WRuO4 (Cmmm)

The starting structure is that of RuO2 (P4_2/mnm), with 1/2 of the Ru replaced by W in one ordered arrangement.

PBE: plane-wave DFT (our DFT code), gave the structure
r2SCAN: meta-GGA DFT (our DFT code), relaxed for itself
LDA: plane-wave DFT (VASP), relaxed for itself

Computing times, on virtual CPUs of a shared Intel Xeon (Granite Rapids) server
Method | k-points | One run
PBE (our DFT code) | 7×7×12 | 34 s on 1 CPU
LDA (VASP) | 7×7×12 | not given
r2SCAN (our DFT code) | 7×7×12 | 23 s on 1 CPU
One run is the wall time to compute the 6-atom cell from scratch, at fixed geometry with those k-points, plus any analysis of its bands, orbitals and charges, which differs between methods.

The density of states is a broadened average over interpolated bands, and can be 20% or more from the value at the Fermi level itself.

data_WRuO4
_symmetry_space_group_name_H-M 'Cmmm'
_symmetry_Int_Tables_number 65
_cell_length_a 6.808
_cell_length_b 6.9
_cell_length_c 2.827
_cell_angle_alpha 90
_cell_angle_beta 90
_cell_angle_gamma 90
loop_
_atom_site_label
_atom_site_fract_x
_atom_site_fract_y
_atom_site_fract_z
O1 0 0.2061 0.5
O2 0.284 0 0
Ru1 0 0.5 0.5
W1 0 0 0

At 0 K, PBE finds no imaginary vibration at the zone centre.

Formation energy (eV/atom): PBE gives −1.506, r2SCAN gives −1.687, LDA gives −1.918
Volume per atom (Å³): PBE gives 11.07, r2SCAN gives 10.85, LDA gives 10.54
Bulk modulus (GPa): PBE gives 249, r2SCAN gives 269
Density of states at E_F (states/eV per atom): PBE gives 0.47, r2SCAN gives 0.40, LDA gives 0.48
Shear modulus (GPa): PBE gives 109, r2SCAN gives 110
Highest phonon at Γ (cm⁻¹): PBE gives 734

It has no band gap in PBE, and the states at the Fermi level are mainly Ru d and O p. The machine-learned potential PET-OMat-S has no result, as it relaxes the parent to another structure.